Relaxed structures: HfGeO4

Films of HfGeO4 with (100) faces were cut to different thicknesses. Each has the bulk's composition, and bare surfaces. Indices refer to the conventional cell of the ordered crystal (Cmmm). The in-plane lattice was held at the bulk's, and all atoms relaxed.

The (100) surface of HfGeO4 (Cmmm), 6.5 Å film, relaxed in PBEsol (VASP):
12
Lattice="3.0433 0 0 0 6.6272 0 0 0 19.0085" pbc="T T F"
O 0 0 6.381
Hf 1.522 0 7.555
O 1.522 2.129 7.8
O 1.522 4.498 7.8
Ge 0 3.314 8.153
O 0 0 9.094
O 0 3.314 9.915
Ge 0 0 10.855
O 1.522 1.184 11.209
O 1.522 5.443 11.209
Hf 1.522 3.314 11.454
O 0 3.314 12.628

The (100) surface of HfGeO4 (Cmmm), 9.8 Å film, relaxed in PBEsol (VASP):
18
Lattice="3.0433 0 0 0 6.6272 0 0 0 22.276" pbc="T T F"
O 0 0 6.584
O 1.522 2.144 7.71
O 1.522 4.484 7.71
Hf 1.522 0 7.773
Ge 0 3.314 7.967
O 0 0 9.28
O 0 3.314 9.767
Ge 0 0 11.138
O 1.522 1.268 11.138
Hf 1.522 3.314 11.138
O 1.522 5.359 11.138
O 0 3.314 12.509
O 0 0 12.996
Ge 0 3.314 14.309
Hf 1.522 0 14.503
O 1.522 2.144 14.566
O 1.522 4.484 14.566
O 0 0 15.692

The (100) surface of HfGeO4 (Cmmm), 13.1 Å film, relaxed in PBEsol (VASP):
24
Lattice="3.0433 0 0 0 6.6272 0 0 0 25.5434" pbc="T T F"
O 0 0 6.474
Hf 1.522 0 7.658
O 1.522 2.14 7.773
O 1.522 4.487 7.773
Ge 0 3.314 8.071
O 0 0 9.173
O 0 3.314 9.858
Ge 0 0 10.988
O 1.522 1.239 11.107
O 1.522 5.388 11.107
Hf 1.522 3.314 11.282
O 0 3.314 12.587
O 0 0 12.957
Hf 1.522 0 14.261
O 1.522 2.074 14.436
O 1.522 4.553 14.436
Ge 0 3.314 14.555
O 0 0 15.686
O 0 3.314 16.371
Ge 0 0 17.472
O 1.522 1.174 17.77
O 1.522 5.454 17.77
Hf 1.522 3.314 17.886
O 0 3.314 19.069
